Crystal record: Cs3KPb2O6 (Pm)

This crystal was built from Cs2PbO3 (Cmcm) by replacing 25% of the Cs by K in an ordered pattern.

Method
The geometry is from PBEsol (Quantum ESPRESSO, 45 Ry cutoff) under symmetry constraints. Single-point runs followed with the hybrid HSE03 (VASP). Values from the machine-learned potential SevenNet-0 follow a separate relaxation.

Computing times, on virtual CPUs of a shared server
Method | k-points | One run
PBEsol (Quantum ESPRESSO) | 4×4×4 | 2.3 min on 8 CPUs
HSE03 (VASP) | 2×2×2 | not given
SevenNet-0 | n/a | under 1 s on 1 CPU
One run is the wall time to compute the 12-atom cell from scratch, at fixed geometry with those k-points, plus any analysis of its bands, orbitals and charges, which differs between methods.

Spin-orbit coupling is left out of the properties listed below, though the crystal holds Pb.

Properties
Property | Method and value
Band gap (eV) | PBEsol gives 1.51, HSE03 gives 2.62
Formation energy (eV/atom) | PBEsol gives −1.283, SevenNet-0 gives −1.241
Volume per atom (Å³) | PBEsol gives 21.20, SevenNet-0 gives 22.81

In PBEsol the gap is direct; the valence edge is mainly O p.

Stability
At 0 K, SevenNet-0 finds it unstable, with imaginary vibration at the zone centre (down to 26i cm⁻¹).

Structure
data_Cs3KPb2O6
_symmetry_space_group_name_H-M 'Pm'
_symmetry_Int_Tables_number 6
_cell_length_a 6.59
_cell_length_b 6.056
_cell_length_c 6.847
_cell_angle_alpha 90
_cell_angle_beta 111.4
_cell_angle_gamma 90
loop_
_atom_site_label
_atom_site_fract_x
_atom_site_fract_y
_atom_site_fract_z
O1 0.3251 0 0.3826
O2 0.6793 0.5 0.6066
O3 0.8473 0.2538 0.108
O4 0.153 0.2539 0.9044
K1 0.5312 0.5 0.1857
Cs1 0.1981 0.5 0.5068
Cs2 0.4733 0 0.8118
Cs3 0.7992 0 0.4823
Pb1 0.082 0 0.0968
Pb2 0.9113 0.5 0.9026

K has 5 O at 2.68 to 2.94 Å; Pb has 5 O at 2.03 to 2.20 Å.